Cubic Hf2CuAl from first principles

This crystal was derived from Ti2CuAl (I4/mmm; itself made from TiAl by substitution) by replacing Ti by Hf.

Method
The geometry is from r2SCAN (our DFT code, 500 eV cutoff) under symmetry constraints. Values from PBEsol (our DFT code) follow a separate relaxation.

Computing times, on virtual CPUs of a shared Intel Xeon (Granite Rapids) server
Method | k-points | One run
r2SCAN (our DFT code) | 12×12×12 | 90 s on 1 CPU
r2SCAN (VASP) | 12×12×12 | not given
PBEsol (our DFT code) | 12×12×12 | 1.9 min on 1 CPU
r2SCAN+SOC (our DFT code) | 12×12×12 | 3.4 min on 2 CPUs
One run is the wall time to compute the 4-atom cell from scratch, at fixed geometry with those k-points, plus any analysis of its bands, orbitals and charges, which differs between methods.

The cell's proportions changed by 44% as it relaxed. The plasma energy is the unscreened one, from the bands' slopes on the Fermi surface, which was sampled on a fine grid of its own, and not on the k-mesh. It is not the plasmon's energy, which is shifted by transitions between bands. Among metals that have been measured, Drude fits to optical data mostly come within 10% of such values for simple and noble metals. They are up to about 40% lower for transition metals and their compounds, and lower still for strongly correlated ones. Spin-orbit coupling can matter with Hf: in tests on metals with 5d elements, it lowered the plasma energy by 5% typically and 17% at most. The product ρλ of resistivity and mean free path follows from the Fermi surface alone, which was sampled on a fine grid of its own, and not on the k-mesh. It assumes one mean free path λ for all electrons, and gives neither ρ nor λ by itself. The smaller it is, the less resistivity a thin film's or wire's surfaces add. As a guide to real films it is rough: among metals that have been measured, fits to resistivity against thickness match it for some, and are larger for most, at times tenfold. Spin-orbit coupling can matter with Hf: in tests on W and Pt, it raised ρλ by 10 to 25%.

Structure
The crystal is cubic (Fm-3m). Its primitive cell in extended XYZ format, in Å:
4
Lattice="-2.3199 2.3199 3.2808 2.3199 -2.3199 3.2808 2.3199 2.3199 -3.2808" pbc="T T T"
Al 0 0 0
Hf 0 2.32 1.64
Hf 2.32 0 1.64
Cu 0 0 3.281

Properties
Property | Method and value
Formation energy (eV/atom) | r2SCAN gives −0.214, PBEsol gives −0.192
Volume per atom (Å³) | r2SCAN gives 17.66, PBEsol gives 17.34
Drude plasma energy (mean over directions), in eV | r2SCAN gives 2.63, PBEsol gives 2.54
Resistivity times mean free path, ρλ (mean over directions), in 10⁻¹⁶ Ω m² | r2SCAN gives 27.66, PBEsol gives 28.95

It has no band gap in r2SCAN, and the states at the Fermi level are mainly Hf d.

Stability
At 0 K, PBEsol finds an imaginary vibration in a supercell of 108 atoms, which may only come from too few k-points.